Relaxed structures: LaPd2Sb2

The amount of Li in LaPd2Sb2 was varied, by putting it in place of one Pd atom (4-fold site) in cells of 20 and 10 atoms. In each cell the atoms and the lattice relaxed.

LaPd2Sb2 (P4/nmm), relaxed in PBEsol (Quantum ESPRESSO):
{"group": "P4/nmm", "origin": 2, "cell": {"a": 4.646, "c": 10.36}, "sites": [["La", "2c", 0.25, 0.25, 0.2421], ["Pd", "2a", 0.25, 0.75, 0], ["Pd", "2c", 0.25, 0.25, 0.6245], ["Sb", "2b", 0.25, 0.75, 0.5], ["Sb", "2c", 0.25, 0.25, 0.8732]]}

LaPd2Sb2 (P4/nmm), relaxed in optB86b-vdW (VASP):
{"group": "P4/nmm", "origin": 2, "cell": {"a": 4.688, "c": 10.394}, "sites": [["La", "2c", 0.25, 0.25, 0.2414], ["Pd", "2a", 0.25, 0.75, 0], ["Pd", "2c", 0.25, 0.25, 0.6244], ["Sb", "2b", 0.25, 0.75, 0.5], ["Sb", "2c", 0.25, 0.25, 0.8734]]}

Li substituting for Pd (4-fold site) in LaPd2Sb2 (P4/nmm), 12.5% Li, relaxed in r2SCAN (VASP):
{"group": "I-42m", "cell": {"a": 6.604, "c": 21.119}, "sites": [["La", "8i", 0.2473, 0.2473, 0.6223], ["Li", "2a", 0, 0, 0], ["Pd", "2b", 0, 0, 0.5], ["Pd", "4c", 0, 0.5, 0], ["Pd", "8i", 0.2493, 0.2493, 0.3119], ["Sb", "4d", 0, 0.5, 0.25], ["Sb", "4e", 0, 0, 0.2495], ["Sb", "8i", 0.2492, 0.2492, 0.4355]]}

Li substituting for Pd (4-fold site) in LaPd2Sb2 (P4/nmm), 12.5% Li, relaxed in PBEsol (Quantum ESPRESSO):
{"group": "I-42m", "cell": {"a": 6.537, "c": 20.976}, "sites": [["La", "8i", 0.2473, 0.2473, 0.6224], ["Li", "2a", 0, 0, 0], ["Pd", "2b", 0, 0, 0.5], ["Pd", "4c", 0, 0.5, 0], ["Pd", "8i", 0.2494, 0.2494, 0.3127], ["Sb", "4d", 0, 0.5, 0.25], ["Sb", "4e", 0, 0, 0.2496], ["Sb", "8i", 0.2497, 0.2497, 0.4359]]}

Li substituting for Pd (4-fold site) in LaPd2Sb2 (P4/nmm), 25% Li, relaxed in r2SCAN (VASP):
10
Lattice="4.5935 0 0 0 4.5935 0 0 0 10.9408" pbc="T T T"
Li 0 0 0
Pd 2.297 2.297 0
Sb 2.297 0 1.448
La 0 2.297 2.659
Pd 2.297 0 4.078
Sb 0 0 5.47
Sb 2.297 2.297 5.47
Pd 0 2.297 6.863
La 2.297 0 8.281
Sb 0 2.297 9.493

Li substituting for Pd (4-fold site) in LaPd2Sb2 (P4/nmm), 25% Li, relaxed in PBEsol (Quantum ESPRESSO):
10
Lattice="4.5381 0 0 0 4.5381 0 0 0 10.8911" pbc="T T T"
Li 0 0 0
Pd 2.269 2.269 0
Sb 2.269 0 1.43
La 0 2.269 2.656
Pd 2.269 0 4.028
Sb 0 0 5.446
Sb 2.269 2.269 5.446
Pd 0 2.269 6.863
La 2.269 0 8.235
Sb 0 2.269 9.461

Li substituting for Pd (4-fold site) in LaPd2Sb2 (P4/nmm), 25% Li, relaxed in optB86b-vdW (VASP):
10
Lattice="4.5659 0 0 0 4.5659 0 0 0 11.0036" pbc="T T T"
Li 0 0 0
Pd 2.283 2.283 0
Sb 2.283 0 1.449
La 0 2.283 2.683
Pd 2.283 0 4.06
Sb 0 0 5.502
Sb 2.283 2.283 5.502
Pd 0 2.283 6.943
La 2.283 0 8.32
Sb 0 2.283 9.554
